Tetragonal Ba2Sn2S5O from first principles

This crystal was derived from BaZrO3 (R-3c) by replacing Zr by Sn, then replacing 83.3% of the O by S in an ordered pattern.

How was it computed?
Structure relaxed by r2SCAN in the program VASP. Also run on that structure: the hybrid HSE06 (VASP). Relaxed separately: PBEsol (VASP).

Computing times, on virtual CPUs of a shared Intel Xeon server
Method | k-points | One run
r2SCAN (VASP) | 7×7×7 | 3.4 min on 6 CPUs
PBEsol (VASP) | 7×7×7 | 3.6 min on 2 CPUs
MN15-L (VASP) | 7×7×7 | 22 min on 6 CPUs
HSE06 (VASP) | 6×6×6 | 24 min on 16 CPUs
One run is the wall time to compute the 10-atom cell from scratch, at fixed geometry with those k-points, plus any analysis of its bands, orbitals and charges, which differs between methods. HSE06 (VASP) takes its exact exchange from every second k-point along each axis.

A machine-learned potential finds that this structure, once disturbed, distorts and gains at least 87 meV per atom. In a related crystal, the density of states within 0.4 eV of E_F still moved on a denser k-mesh. The formation energy's elemental references include the S8 molecule. HSE06 tends to make a metal's bands too wide and its moments too large, so a GGA is often nearer to measurement. The density of states is a broadened average over interpolated bands, and can be 20% or more from the value at the Fermi level itself.

Where are the atoms?
data_Ba2Sn2S5O
_symmetry_space_group_name_H-M 'I4/mmm'
_symmetry_Int_Tables_number 139
_cell_length_a 7.204
_cell_length_b 7.204
_cell_length_c 9.082
_cell_angle_alpha 90
_cell_angle_beta 90
_cell_angle_gamma 90
loop_
_atom_site_label
_atom_site_fract_x
_atom_site_fract_y
_atom_site_fract_z
S1 0.25 0.25 0.25
O1 0 0 0
S2 0 0 0.5
Sn1 0 0 0.2234
Ba1 0 0.5 0

What does the calculation predict?
Property | Method and value
Formation energy (eV/atom) | r2SCAN gives −1.340, PBEsol gives −1.198
Volume per atom (Å³) | r2SCAN gives 23.57, PBEsol gives 23.14
Density of states within 0.4 eV of E_F (states/eV per atom) | r2SCAN gives 0.34, HSE06 gives 0.28, PBEsol gives 0.38

It has no band gap in r2SCAN, and the states at the Fermi level are mainly S p. It has none in HSE06 either.

What is known of its stability?
At 0 K, the machine-learned potential SevenNet-l3i5 finds it unstable, with imaginary vibration at the zone centre (down to 118i cm⁻¹).